Trigonal MgHg2Se3 from first principles

MgHg2Se3 was modelled from PbHg2Se3 (P-3m1; itself made from PbSn2Se3 by substitution) by replacing Pb by Mg.

VASP relaxed the cell in r2SCAN, with PBE PAW potentials (Mg, Se, Hg), a 450 eV cutoff, Gaussian smearing of 0.1 eV. That geometry also served for the hybrid HSE06 (VASP). A copy was also relaxed with PBEsol (GPAW) and the machine-learned potential PET-OMAD-S.

Computing times, on virtual CPUs of a shared Intel Xeon server
Method | k-points | One run
r2SCAN (VASP) | 10×10×4 | not given
PBEsol (GPAW) | 10×10×4 | 2 min on 2 CPUs
revTPSS (VASP) | 10×10×4 | not given
MS1 (VASP) | 10×10×4 | not given
HSE06 (VASP) | 8×8×4 | not given
M06-SX (VASP) | 8×8×4 | not given
PET-OMAD-S | n/a | under 1 s on 1 CPU
One run is the wall time to compute the 6-atom cell from scratch, at fixed geometry with those k-points, plus any analysis of its bands, orbitals and charges, which differs between methods. HSE06 (VASP) takes its exact exchange from every second k-point along each axis. M06-SX (VASP) takes its exact exchange from every second k-point along each axis.

A machine-learned potential finds that this structure, once disturbed, distorts and gains at least 105 meV per atom. HSE06 tends to make a metal's bands too wide and its moments too large, so a GGA is often nearer to measurement. The density of states is a broadened average over interpolated bands, and can be 20% or more from the value at the Fermi level itself.

The crystal is trigonal (P-3m1). Its primitive cell in JSON:
{"lattice_angstrom": [[4.0125, 0.0, 0.0], [-2.0063, 3.475, 0.0], [0.0, 0.0, 9.8318]], "species": ["Se", "Se", "Se", "Hg", "Hg", "Mg"], "fractional": [[0.3333, 0.6667, 0.1528], [0.6667, 0.3333, 0.8472], [0.0, 0.0, 0.5], [0.3333, 0.6667, 0.6703], [0.6667, 0.3333, 0.3297], [0.0, 0.0, 0.0]]}

Formation energy (eV/atom): r2SCAN gives −0.499, PBEsol gives −0.459, PET-OMAD-S gives −0.444
Volume per atom (Å³): r2SCAN gives 22.85, PBEsol gives 22.26, PET-OMAD-S gives 22.08
Bulk modulus (GPa): PET-OMAD-S gives 64
Density of states at E_F (states/eV per atom): r2SCAN gives 0.38, HSE06 gives 0.29, PBEsol gives 0.40

It has no band gap in r2SCAN, and the states at the Fermi level are mainly Se p. It has none in HSE06 or M06-SX either.

At 0 K, PET-OMAD-S finds it unstable, with imaginary vibration at the zone centre (down to 59i cm⁻¹).